Trigonal Mg2SnHgO4 from first principles

This crystal was modelled from Mg2CdZnO4 (R3m; itself made from ZnO by substitution) by replacing Cd by Ge, then replacing Zn by Hg, then replacing Ge by Sn.

How was it computed?
The DFT code relaxed the cell in PBE+D3(BJ), with the DFT code's soft PAW datasets, plane waves to 420 eV, Gaussian smearing of 0.1 eV.

Computing times, on virtual CPUs of a shared Intel Xeon (Granite Rapids) server
Method | k-points | One run
PBE+D3(BJ) | 13×13×13 | 3.2 min on 1 CPU
r2SCAN | 13×13×13 | 3.9 min on 1 CPU
HSEsol | 7×7×7 | 2.1 min on 6 CPUs
One run is the wall time to compute the 8-atom cell from scratch, at fixed geometry with those k-points, plus any analysis of its bands, orbitals and charges, which differs between methods.

A machine-learned potential finds that this structure, once disturbed, distorts and gains at least 63 meV per atom. The density of states is a broadened average over interpolated bands, and can be 20% or more from the value at the Fermi level itself.

What does the calculation predict?
Formation energy (eV/atom): PBE+D3(BJ) gives −1.742
Volume per atom (Å³): PBE+D3(BJ) gives 14.77
Density of states at E_F (states/eV per atom): PBE+D3(BJ) gives 0.04

It has no band gap in PBE+D3(BJ), and the states at the Fermi level are mainly Hg s and O p.

Where are the atoms?
data_Mg2SnHgO4
_symmetry_space_group_name_H-M 'R3m'
_symmetry_Int_Tables_number 160
_cell_length_a 3.297
_cell_length_b 3.297
_cell_length_c 37.64
_cell_angle_alpha 90
_cell_angle_beta 90
_cell_angle_gamma 120
loop_
_atom_site_label
_atom_site_fract_x
_atom_site_fract_y
_atom_site_fract_z
O1 0 0 0.5833
O2 0 0 0.8524
O3 0 0 0.1226
O4 0 0 0.4044
Mg1 0 0 0.2537
Mg2 0 0 0.5228
Hg1 0 0 0.9962
Sn1 0 0 0.7646